Relaxed structures: LiBiCl6

A uniaxial stress strained LiBiCl6 along [0001]. Positive strain is tensile. The atoms and the rest of the lattice relaxed, so that the only stress is the imposed one.

LiBiCl6 (R-3), relaxed in PBEsol (GPAW):
{"group": "R-3", "cell": {"a": 6.269, "c": 17.15}, "sites": [["Bi", "3a", 0, 0, 0], ["Cl", "18f", 0.0039, 0.6621, 0.5824], ["Li", "3b", 0, 0, 0.5]]}

LiBiCl6 (R-3), -1% uniaxial strain along [0001], relaxed in PBEsol (GPAW):
{"group": "R-3", "cell": {"a": 6.296, "c": 16.977}, "sites": [["Bi", "3a", 0, 0, 0], ["Cl", "18f", 0.0034, 0.3281, 0.9153], ["Li", "3b", 0, 0, 0.5]]}

LiBiCl6 (R-3), +1% uniaxial strain along [0001], relaxed in PBEsol (GPAW):
{"group": "R-3", "cell": {"a": 6.245, "c": 17.32}, "sites": [["Bi", "3a", 0, 0, 0], ["Cl", "18f", 0.0027, 0.3416, 0.5829], ["Li", "3b", 0, 0, 0.5]]}

LiBiCl6 (R-3), +2% uniaxial strain along [0001], relaxed in PBEsol (GPAW):
{"group": "R-3", "cell": {"a": 6.224, "c": 17.491}, "sites": [["Bi", "3a", 0, 0, 0], ["Cl", "18f", 0.0018, 0.3415, 0.5834], ["Li", "3b", 0, 0, 0.5]]}

LiBiCl6 (R-3), +2% uniaxial strain along [0001], other dimensions held, relaxed in PBEsol (GPAW):
{"group": "R-3", "cell": {"a": 6.269, "c": 17.491}, "sites": [["Bi", "3a", 0, 0, 0], ["Cl", "18f", 0.0043, 0.3284, 0.9168], ["Li", "3b", 0, 0, 0.5]]}
